Relaxed structures: TiTaNb2W4

In TiTaNb2W4, every Ti atom was replaced by Mo or Ag. Each began in the structure of TiTaNb2W4, and the atoms and the lattice relaxed within its symmetry.

TiTaNb2W4 (C2/m), relaxed in BEEF-vdW (VASP):
{"group": "C2/m", "cell": {"a": 5.579, "b": 9.127, "c": 5.619, "beta": 109.72}, "sites": [["Nb", "2a", 0, 0, 0], ["Nb", "2c", 0, 0, 0.5], ["Ta", "2b", 0, 0.5, 0], ["Ti", "2d", 0, 0.5, 0.5], ["W", "8j", 0.2497, 0.2491, 0.7486]]}

TiTaNb2W4 (C2/m), relaxed in r2SCAN+SOC (our DFT code):
{"group": "C2/m", "cell": {"a": 5.554, "b": 9.077, "c": 5.6, "beta": 109.86}, "sites": [["Nb", "2a", 0, 0, 0], ["Nb", "2c", 0, 0, 0.5], ["Ta", "2b", 0, 0.5, 0], ["Ti", "2d", 0, 0.5, 0.5], ["W", "8j", 0.2499, 0.2512, 0.2511]]}

MoTaNb2W4 (C2/m), relaxed in r2SCAN+SOC (our DFT code):
{"group": "C2/m", "cell": {"a": 5.547, "b": 9.111, "c": 5.538, "beta": 109.31}, "sites": [["Mo", "2d", 0, 0.5, 0.5], ["Nb", "2a", 0, 0, 0], ["Nb", "2c", 0, 0, 0.5], ["Ta", "2b", 0, 0.5, 0], ["W", "8j", 0.2476, 0.2526, 0.7494]]}

AgTaNb2W4 (C2/m), relaxed in PBEsol (our DFT code):
{"group": "C2/m", "cell": {"a": 5.546, "b": 9.077, "c": 5.538, "beta": 109.58}, "sites": [["Ag", "2d", 0, 0.5, 0.5], ["Nb", "2a", 0, 0, 0], ["Nb", "2c", 0, 0, 0.5], ["Ta", "2b", 0, 0.5, 0], ["W", "8j", 0.2451, 0.254, 0.2468]]}

AgTaNb2W4 (C2/m), relaxed in BEEF-vdW (VASP):
{"group": "C2/m", "cell": {"a": 5.616, "b": 9.196, "c": 5.608, "beta": 109.62}, "sites": [["Ag", "2d", 0, 0.5, 0.5], ["Nb", "2a", 0, 0, 0], ["Nb", "2c", 0, 0, 0.5], ["Ta", "2b", 0, 0.5, 0], ["W", "8j", 0.2458, 0.2538, 0.2465]]}

AgTaNb2W4 (C2/m), relaxed in r2SCAN+SOC (our DFT code):
{"group": "C2/m", "cell": {"a": 5.583, "b": 9.144, "c": 5.572, "beta": 109.75}, "sites": [["Ag", "2d", 0, 0.5, 0.5], ["Nb", "2a", 0, 0, 0], ["Nb", "2c", 0, 0, 0.5], ["Ta", "2b", 0, 0.5, 0], ["W", "8j", 0.2462, 0.2535, 0.2468]]}
